Relaxed structures: SiSn

In SiSn, every Sn atom was replaced by C or Ge. Each began in the structure of SiSn, and the atoms and the lattice relaxed within its symmetry.

SiSn (F-43m), relaxed in MS2 (GPAW):
{"group": "F-43m", "cell": {"a": 6.006}, "sites": [["Si", "4b", 0, 0, 0.5], ["Sn", "4d", 0.25, 0.25, 0.75]]}

SiGe (F-43m), held on the lattice of SiSn, relaxed in MS2 (GPAW):
{"group": "F-43m", "cell": {"a": 6.006}, "sites": [["Ge", "4d", 0.25, 0.25, 0.75], ["Si", "4b", 0, 0, 0.5]]}

SiGe (F-43m), held on the lattice of SiSn, relaxed in optB88-vdW (CP2K):
{"group": "F-43m", "cell": {"a": 6.099}, "sites": [["Ge", "4d", 0.25, 0.25, 0.75], ["Si", "4b", 0, 0, 0.5]]}
